Computed properties of PdReSe2Te2 (Pm)

PdReSe2Te2 was modelled from PtMoSe2Te2 (Pm; itself made from PtSe2 by substitution) by replacing Mo by Re, then replacing Pt by Pd.

Method
We optimised the atoms and lattice with plane-wave r2SCAN+rVV10 in VASP, keeping the symmetry. For comparison we relaxed it with rev-vdW-DF2 (VASP).

Computing times, on virtual CPUs of a shared Intel Xeon server
Method | k-points | One run
r2SCAN+rVV10 (VASP) | 7×11×6 | 3.8 min on 2 CPUs
rev-vdW-DF2 (VASP) | 7×11×6 | 3.4 min on 1 CPU
One run is the wall time to compute the 6-atom cell from scratch, at fixed geometry with those k-points, plus any analysis of its bands, orbitals and charges, which differs between methods.

A machine-learned potential finds that this structure, once disturbed, distorts and gains at least 57 meV per atom. The density of states is a broadened average over interpolated bands, and can be 20% or more from the value at the Fermi level itself. A review of the runs doubts the density of states from r2SCAN+rVV10 (VASP), as the average over energy may be far from the value at the Fermi level itself, and can even change the other way.

Structure
The crystal is monoclinic (Pm). Its primitive cell in JSON:
{"lattice_angstrom": [[5.6721, 0.0, -0.2718], [0.0, 3.5014, 0.0], [-0.3138, 0.0, 6.8982]], "species": ["Se", "Se", "Re", "Te", "Te", "Pd"], "fractional": [[0.7539, 0.0, 0.6708], [0.7437, 0.5, 0.1519], [0.9754, 0.0, 0.992], [0.2744, 0.5, 0.8487], [0.2589, 0.0, 0.3314], [0.9937, 0.5, 0.5052]]}

Properties
Formation energy (eV/atom): r2SCAN+rVV10 gives −0.105, rev-vdW-DF2 gives −0.069
Volume per atom (Å³): r2SCAN+rVV10 gives 22.78, rev-vdW-DF2 gives 22.68
Density of states at E_F (states/eV per atom): r2SCAN+rVV10 gives 0.46, rev-vdW-DF2 gives 0.55

It has no band gap in r2SCAN+rVV10.